VCrMo2N4 (P-3m1)

This crystal was built from CrMoN2 (P-3m1; itself made from MoN by substitution) by making a 1 + 1 superlattice of Cr and V (0001) planes.

Structure relaxed by PBE in the program VASP. Relaxed separately: the machine-learned potential MACE-MPA-0.

Computing times, on virtual CPUs of a shared server
Method | k-points | One run
PBE (VASP) | 16×16×4 | not given
r2SCAN (Quantum ESPRESSO) | 16×16×4 | 13 min on 6 CPUs
MACE-MPA-0 | n/a | under 1 s on 1 CPU
One run is the wall time to compute the 8-atom cell from scratch, at fixed geometry with those k-points, plus any analysis of its bands, orbitals and charges, which differs between methods.

The properties listed below are for a state without spin. A further run found that under PBEsol, which tends to favour moments less than PBE does, a magnetic state lies lower, so the missing moment very likely comes from the set-up. The density of states is a broadened average over interpolated bands, and can be 20% or more from the value at the Fermi level itself.

The crystal is trigonal (P-3m1). Its primitive cell in JSON:
{"lattice_angstrom": [[2.8054, 0.0, 0.0], [-1.4027, 2.4296, 0.0], [0.0, 0.0, 10.8846]], "species": ["N", "N", "N", "N", "V", "Cr", "Mo", "Mo"], "fractional": [[0.3333, 0.6667, 0.1314], [0.3333, 0.6667, 0.635], [0.6667, 0.3333, 0.3686], [0.6667, 0.3333, 0.865], [0.0, 0.0, 0.25], [0.0, 0.0, 0.75], [0.0, 0.0, 0.9972], [0.0, 0.0, 0.5028]]}

At 0 K, MACE-MPA-0 finds no imaginary vibration in a supercell of 32 atoms.

Formation energy (eV/atom): PBE gives −0.605, MACE-MPA-0 gives −0.570
Volume per atom (Å³): PBE gives 9.27, MACE-MPA-0 gives 9.37
Bulk modulus (GPa): MACE-MPA-0 gives 384
Density of states within 0.4 eV of E_F (states/eV per atom): PBE gives 0.59

It has no band gap in PBE, and the states at the Fermi level are mainly Cr d, Mo d and V d. Local-orbital PBEsol in the program SIESTA disagrees on the formation energy, giving −1.047 eV/atom.